Relaxed structures: Mg2C3

The amount of Ni in Mg2C3 was varied, by putting it in place of one Mg atom in cells of 20 and 10 atoms. In each cell the atoms and the lattice relaxed.

Mg2C3 (Pnnm), relaxed in SOGGA11 (VASP):
{"group": "Pnnm", "cell": {"a": 5.264, "b": 6.47, "c": 3.724}, "sites": [["C", "2a", 0, 0, 0], ["C", "4g", 0.2057, 0.8833, 0], ["Mg", "4g", 0.1088, 0.7086, 0.5]]}

Ni substituting for Mg in Mg2C3 (Pnnm), 12.5% Ni, spin-polarized, relaxed in r2SCAN (VASP):
20
Lattice="-5.1981 -0.0231 -3.6526 5.1981 0.0231 -3.6526 -0.0287 -6.4272 -3.6526" pbc="T T T"
Mg -0.59 -4.549 -9.142
C -0.092 -6.389 -7.305
C 4.081 -5.66 -7.305
C -1.169 -5.623 -7.305
Ni -3.207 -5.212 -7.305
Mg 1.992 -5.081 -7.305
C -3.646 -4.029 -5.58
Mg -0.59 -4.549 -5.469
C -2.593 -3.229 -5.517
C -1.52 -2.455 -5.475
C 3.678 -2.432 -5.483
Mg 0.582 -1.878 -5.46
C 1.552 -4.006 -5.378
C 2.605 -3.206 -5.441
C -0.021 -6.417 -3.653
Mg -2.032 -1.306 -3.653
Mg 3.139 -1.314 -3.653
C -4.107 -0.776 -3.653
C 1.041 -0.712 -3.653
Mg 0.582 -1.878 -1.845

Ni substituting for Mg in Mg2C3 (Pnnm), 12.5% Ni, spin-polarized, relaxed in PBEsol (VASP):
20
Lattice="-5.2222 -0.0146 -3.5861 5.2222 0.0146 -3.5861 -0.0182 -6.4417 -3.5861" pbc="T T T"
Mg -0.579 -4.561 -8.995
C -0.083 -6.407 -7.172
C 4.071 -5.704 -7.172
C -1.173 -5.646 -7.172
Ni -3.133 -5.236 -7.172
Mg 2.005 -5.108 -7.172
C -3.66 -4.05 -5.523
C -2.606 -3.242 -5.438
C -1.523 -2.472 -5.378
C 3.699 -2.458 -5.38
Mg 0.58 -1.89 -5.38
Mg -0.579 -4.561 -5.349
C 2.617 -3.227 -5.321
C 1.562 -4.036 -5.236
C -0.001 -6.377 -3.586
Mg -2.052 -1.279 -3.586
Mg 3.138 -1.298 -3.586
C -4.102 -0.696 -3.586
C 1.039 -0.721 -3.586
Mg 0.58 -1.89 -1.792

Ni substituting for Mg in Mg2C3 (Pnnm), 12.5% Ni, spin-polarized, relaxed in SOGGA11 (VASP):
20
Lattice="-5.2279 -0.0129 -3.6053 5.2279 0.0129 -3.6053 -0.0158 -6.53 -3.6053" pbc="T T T"
Mg -0.577 -4.623 -9.042
C -0.073 -6.501 -7.211
C 4.092 -5.794 -7.211
C -1.15 -5.74 -7.211
Ni -3.143 -5.288 -7.211
Mg 2.011 -5.179 -7.211
C -3.66 -4.078 -5.533
C -2.608 -3.283 -5.463
Mg -0.577 -4.623 -5.379
C 2.62 -3.27 -5.353
C -1.535 -2.516 -5.409
C 3.693 -2.504 -5.407
Mg 0.578 -1.916 -5.411
C 1.568 -4.065 -5.282
C 0.001 -6.474 -3.605
Mg -2.052 -1.31 -3.605
Mg 3.144 -1.317 -3.605
C -4.122 -0.704 -3.605
C 1.035 -0.728 -3.605
Mg 0.578 -1.916 -1.8

Ni substituting for Mg in Mg2C3 (Pnnm), 25% Ni, relaxed in r2SCAN (VASP):
10
Lattice="0 0 3.5348 5.0868 0.0279 0 0.0362 6.4908 0" pbc="T T T"
C 5.027 0.125 0
C 3.915 0.841 0
Ni 1.988 1.19 0
Mg 3.118 5.235 0
C 1.077 5.827 0
Mg 4.54 1.929 1.767
C 1.607 2.346 1.767
C 2.589 3.239 1.767
C 3.639 4.043 1.767
Mg 0.641 4.587 1.767

Ni substituting for Mg in Mg2C3 (Pnnm), 25% Ni, relaxed in PBEsol (VASP):
10
Lattice="0 0 3.4949 5.0768 0.0321 0 0.0413 6.5203 0" pbc="T T T"
C 5.011 0.15 0
C 3.881 0.848 0
Ni 1.975 1.193 0
Mg 3.119 5.272 0
C 1.082 5.875 0
Mg 4.541 1.949 1.747
C 1.625 2.325 1.747
C 2.587 3.248 1.747
C 3.639 4.059 1.747
Mg 0.649 4.599 1.747

Ni substituting for Mg in Mg2C3 (Pnnm), 25% Ni, relaxed in SOGGA11 (VASP):
10
Lattice="0 0 3.4938 5.1122 0.0315 0 0.0403 6.6156 0" pbc="T T T"
C 5.051 0.134 0
C 3.933 0.831 0
Ni 2.002 1.234 0
Mg 3.131 5.343 0
C 1.077 5.963 0
Mg 4.577 1.976 1.747
C 1.632 2.404 1.747
C 2.606 3.298 1.747
C 3.652 4.1 1.747
Mg 0.638 4.661 1.747

Ni substituting for Mg in Mg2C3 (Pnnm), 25% Ni, relaxed in HSE06 (VASP):
10
Lattice="0 0 3.5822 4.994 0.0181 0 0.0225 6.589 0" pbc="T T T"
C 4.938 0.11 0
C 3.853 0.858 0
Ni 1.92 1.163 0
Mg 3.075 5.29 0
C 1.044 5.897 0
Mg 4.428 1.962 1.791
C 1.568 2.398 1.791
C 2.532 3.289 1.791
C 3.565 4.112 1.791
Mg 0.645 4.672 1.791
